Relaxed structures: ZrO2

In ZrO2, every Zr atom was replaced by Ti or Hf. Each began in the structure of ZrO2, and the atoms and the lattice relaxed within its symmetry.

TiO2 (P21/c), held on the lattice of ZrO2, relaxed in PBEsol (VASP) (doubtful: a control may not isolate what it is meant to, or may not be quite as described):
{"group": "P2_1/c", "cell": {"a": 5.131, "b": 5.215, "c": 5.297, "beta": 99.58}, "sites": [["O", "4e", 0.0228, 0.197, 0.889], ["O", "4e", 0.4766, 0.1968, 0.6111], ["Ti", "4e", 0.2499, 0.0886, 0.2501]]}

TiO2 (P21/c), held on the lattice of ZrO2, relaxed in PBE (Quantum ESPRESSO) (doubtful: a control may not isolate what it is meant to, or may not be quite as described):
{"group": "P2_1/c", "cell": {"a": 5.189, "b": 5.242, "c": 5.377, "beta": 99.67}, "sites": [["O", "4e", 0.0238, 0.1959, 0.8857], ["O", "4e", 0.4744, 0.1955, 0.6141], ["Ti", "4e", 0.2497, 0.0928, 0.2504]]}
